Monoclinic In4AlP2As3 from first principles

The starting structure is that of InAs (F-43m), with 1/5 of the In replaced by Al and 2/5 of the As replaced by P in one ordered arrangement.

PBEsol: plane-wave DFT (GPAW), gave the structure
PBE0@PBE: hybrid DFT (GPAW), at the PBEsol geometry
PET-OMAD-S: machine-learned potential, relaxed for itself

Computing times, on virtual CPUs of a shared server
Method | k-points | One run
PBEsol (GPAW) | 5×5×4 | 4.6 min on 2 CPUs
SCAN (VASP) | 5×5×4 | not given
PBE0@PBE (GPAW) | 3×3×2 | 4 min on 2 CPUs
PET-OMAD-S | n/a | under 1 s on 1 CPU
One run is the wall time to compute the 10-atom cell from scratch, at fixed geometry with those k-points, plus any analysis of its bands, orbitals and charges, which differs between methods.

The formation energy's elemental references include orthorhombic P.

Band gap (eV): PBEsol gives 0.44, PBE0@PBE gives 1.80
Formation energy (eV/atom): PBEsol gives −0.265, PET-OMAD-S gives −0.255
Volume per atom (Å³): PBEsol gives 25.76, PET-OMAD-S gives 25.87
Bulk modulus (GPa): PBEsol gives 64, PET-OMAD-S gives 61

In PBEsol the gap is direct; the valence edge is mainly As p and P p; the conduction edge is mainly In s, As s and P s.

At 0 K, PBEsol finds no imaginary vibration at the zone centre.

The crystal is monoclinic (C2). Its primitive cell in POSCAR format:
In4AlP2As3
1.0
6.615 -2.9551 -0.0041
6.615 2.9551 -0.0041
-6.6191 0 6.5918
Al P As In
1 2 3 4
Direct
0.0351 0.9649 0
0.0052 0.3765 0.2871
0.6235 0.9948 0.7129
0.1917 0.6231 0.0975
0.8005 0.1995 0.5
0.3769 0.8083 0.9025
0.444 0.3427 0.5982
0.6573 0.556 0.4018
0.2642 0.1485 0.8034
0.8515 0.7358 0.1966